Relaxed structures: Hf2Ge

Films of Hf2Ge with (100) faces were cut to different thicknesses. Each has the bulk's composition, and bare surfaces. The in-plane lattice was held at the bulk's, and all atoms relaxed.

The (100) surface of Hf2Ge (I4/mcm), 6.5 Å film, relaxed in r2SCAN:
12
Lattice="5.2942 0 0 0 6.5965 0 0 0 18.309" pbc="T T F"
Hf 2.647 1.079 6.689
Hf 0 5.518 6.689
Ge 1.324 3.298 7.419
Ge 3.971 3.298 7.419
Hf 0 1.037 8.58
Hf 2.647 5.56 8.58
Hf 2.647 2.261 9.729
Hf 0 4.335 9.729
Ge 1.324 0 10.89
Ge 3.971 0 10.89
Hf 0 2.219 11.62
Hf 2.647 4.377 11.62

The (100) surface of Hf2Ge (I4/mcm), 6.5 Å film, relaxed in PBEsol:
12
Lattice="5.2616 0 0 0 6.545 0 0 0 18.309" pbc="T T F"
Hf 2.631 1.05 6.715
Hf 0 5.495 6.715
Ge 1.315 3.273 7.423
Ge 3.946 3.273 7.423
Hf 0 1.036 8.59
Hf 2.631 5.509 8.59
Hf 2.631 2.236 9.719
Hf 0 4.309 9.719
Ge 1.315 0 10.886
Ge 3.946 0 10.886
Hf 0 2.222 11.594
Hf 2.631 4.323 11.594

The (100) surface of Hf2Ge (I4/mcm), 9.8 Å film, relaxed in r2SCAN:
18
Lattice="5.2942 0 0 0 6.5965 0 0 0 21.5815" pbc="T T F"
Hf 2.647 1.087 6.654
Hf 0 5.509 6.654
Ge 1.324 3.298 7.437
Ge 3.971 3.298 7.437
Hf 0 1.033 8.535
Hf 2.647 5.564 8.535
Hf 2.647 2.27 9.749
Hf 0 4.327 9.749
Ge 1.324 0 10.791
Ge 3.971 0 10.791
Hf 0 2.27 11.833
Hf 2.647 4.327 11.833
Hf 2.647 1.033 13.046
Hf 0 5.564 13.046
Ge 1.324 3.298 14.144
Ge 3.971 3.298 14.144
Hf 0 1.087 14.927
Hf 2.647 5.509 14.927

The (100) surface of Hf2Ge (I4/mcm), 9.8 Å film, relaxed in PBEsol:
18
Lattice="5.2616 0 0 0 6.545 0 0 0 21.5815" pbc="T T F"
Hf 2.631 1.057 6.692
Hf 0 5.488 6.692
Ge 1.315 3.273 7.457
Ge 3.946 3.273 7.457
Hf 0 1.037 8.556
Hf 2.631 5.508 8.556
Hf 2.631 2.254 9.756
Hf 0 4.291 9.756
Ge 1.315 0 10.791
Ge 3.946 0 10.791
Hf 0 2.254 11.825
Hf 2.631 4.291 11.825
Hf 2.631 1.037 13.025
Hf 0 5.508 13.025
Ge 1.315 3.273 14.124
Ge 3.946 3.273 14.124
Hf 0 1.057 14.889
Hf 2.631 5.488 14.889

The (100) surface of Hf2Ge (I4/mcm), 13.1 Å film, relaxed in r2SCAN:
24
Lattice="5.2942 0 0 0 6.5965 0 0 0 24.854" pbc="T T F"
Hf 2.647 1.085 6.64
Hf 0 5.511 6.64
Ge 1.324 3.298 7.421
Ge 3.971 3.298 7.421
Hf 0 1.028 8.526
Hf 2.647 5.568 8.526
Hf 2.647 2.267 9.734
Hf 0 4.33 9.734
Ge 1.324 0 10.787
Ge 3.971 0 10.787
Hf 0 2.274 11.806
Hf 2.647 4.322 11.806
Hf 2.647 1.024 13.048
Hf 0 5.572 13.048
Ge 1.324 3.298 14.067
Ge 3.971 3.298 14.067
Hf 0 1.031 15.12
Hf 2.647 5.565 15.12
Hf 2.647 2.27 16.328
Hf 0 4.327 16.328
Ge 1.324 0 17.433
Ge 3.971 0 17.433
Hf 0 2.213 18.214
Hf 2.647 4.383 18.214

The (100) surface of Hf2Ge (I4/mcm), 13.1 Å film, relaxed in PBEsol:
24
Lattice="5.2616 0 0 0 6.545 0 0 0 24.854" pbc="T T F"
Hf 2.631 1.055 6.693
Hf 0 5.49 6.693
Ge 1.315 3.273 7.452
Ge 3.946 3.273 7.452
Hf 0 1.032 8.56
Hf 2.631 5.513 8.56
Hf 2.631 2.252 9.755
Hf 0 4.293 9.755
Ge 1.315 0 10.799
Ge 3.946 0 10.799
Hf 0 2.255 11.812
Hf 2.631 4.29 11.812
Hf 2.631 1.018 13.042
Hf 0 5.527 13.042
Ge 1.315 3.273 14.055
Ge 3.946 3.273 14.055
Hf 0 1.02 15.099
Hf 2.631 5.525 15.099
Hf 2.631 2.24 16.294
Hf 0 4.305 16.294
Ge 1.315 0 17.402
Ge 3.946 0 17.402
Hf 0 2.217 18.161
Hf 2.631 4.328 18.161
